Relaxed structures: MnNi6Zn

A uniaxial stress strained MnNi6Zn along [1-100]. Positive strain is tensile. The atoms and the rest of the lattice relaxed, so that the only stress is the imposed one.

MnNi6Zn (P-6m2), -1.2% uniaxial strain along [1-100], spin-polarized, relaxed in r2SCAN (VASP):
{"group": "Amm2", "cell": {"a": 4.083, "b": 5.061, "c": 8.615}, "sites": [["Mn", "2a", 0, 0, 0.0015], ["Ni", "2a", 0, 0, 0.5026], ["Ni", "2b", 0.5, 0, 0.8291], ["Ni", "4d", 0, 0.2464, 0.7502], ["Ni", "4e", 0.5, 0.2437, 0.584], ["Zn", "2b", 0.5, 0, 0.3318]]}

MnNi6Zn (P-6m2), -1.2% uniaxial strain along [1-100], spin-polarized, relaxed in PBEsol (VASP):
{"group": "Amm2", "cell": {"a": 4.054, "b": 5.006, "c": 8.521}, "sites": [["Mn", "2a", 0, 0, 0.0014], ["Ni", "2a", 0, 0, 0.5028], ["Ni", "2b", 0.5, 0, 0.8308], ["Ni", "4d", 0, 0.2464, 0.7502], ["Ni", "4e", 0.5, 0.2471, 0.5831], ["Zn", "2b", 0.5, 0, 0.3319]]}

MnNi6Zn (P-6m2), -2.4% uniaxial strain along [1-100], spin-polarized, relaxed in r2SCAN (VASP):
{"group": "Amm2", "cell": {"a": 4.089, "b": 5.094, "c": 8.511}, "sites": [["Mn", "2a", 0, 0, 0.0036], ["Ni", "2a", 0, 0, 0.5032], ["Ni", "2b", 0.5, 0, 0.8288], ["Ni", "4d", 0, 0.2456, 0.7517], ["Ni", "4e", 0.5, 0.2426, 0.5825], ["Zn", "2b", 0.5, 0, 0.3293]]}

MnNi6Zn (P-6m2), -2.4% uniaxial strain along [1-100], spin-polarized, relaxed in PBEsol (VASP):
{"group": "Amm2", "cell": {"a": 4.06, "b": 5.038, "c": 8.418}, "sites": [["Mn", "2a", 0, 0, 0.0029], ["Ni", "2a", 0, 0, 0.5036], ["Ni", "2b", 0.5, 0, 0.8299], ["Ni", "4d", 0, 0.246, 0.7515], ["Ni", "4e", 0.5, 0.2469, 0.5818], ["Zn", "2b", 0.5, 0, 0.3304]]}

MnNi6Zn (P-6m2), -3.6% uniaxial strain along [1-100], spin-polarized, relaxed in r2SCAN (VASP):
{"group": "Amm2", "cell": {"a": 4.092, "b": 5.136, "c": 8.406}, "sites": [["Mn", "2a", 0, 0, 0.0061], ["Ni", "2a", 0, 0, 0.504], ["Ni", "2b", 0.5, 0, 0.828], ["Ni", "4d", 0, 0.2446, 0.7536], ["Ni", "4e", 0.5, 0.2416, 0.5806], ["Zn", "2b", 0.5, 0, 0.3268]]}

MnNi6Zn (P-6m2), -3.6% uniaxial strain along [1-100], spin-polarized, relaxed in PBEsol (VASP):
{"group": "Amm2", "cell": {"a": 4.063, "b": 5.077, "c": 8.314}, "sites": [["Mn", "2a", 0, 0, 0.0048], ["Ni", "2a", 0, 0, 0.5047], ["Ni", "2b", 0.5, 0, 0.8287], ["Ni", "4d", 0, 0.2455, 0.7532], ["Ni", "4e", 0.5, 0.2465, 0.5802], ["Zn", "2b", 0.5, 0, 0.3284]]}

MnNi6Zn (P-6m2), -3.6% uniaxial strain along [1-100], other dimensions held, spin-polarized, relaxed in r2SCAN (VASP):
{"group": "Amm2", "cell": {"a": 4.075, "b": 5.034, "c": 8.406}, "sites": [["Mn", "2a", 0, 0, 0.0035], ["Ni", "2a", 0, 0, 0.5032], ["Ni", "2b", 0.5, 0, 0.8289], ["Ni", "4d", 0, 0.2461, 0.7519], ["Ni", "4e", 0.5, 0.2435, 0.5823], ["Zn", "2b", 0.5, 0, 0.3296]]}

MnNi6Zn (P-6m2), -3.6% uniaxial strain along [1-100], other dimensions held, spin-polarized, relaxed in PBEsol (VASP):
{"group": "Amm2", "cell": {"a": 4.046, "b": 4.979, "c": 8.314}, "sites": [["Mn", "2a", 0, 0, 0.003], ["Ni", "2a", 0, 0, 0.5036], ["Ni", "2b", 0.5, 0, 0.8298], ["Ni", "4d", 0, 0.2465, 0.7518], ["Ni", "4e", 0.5, 0.2474, 0.5815], ["Zn", "2b", 0.5, 0, 0.3304]]}
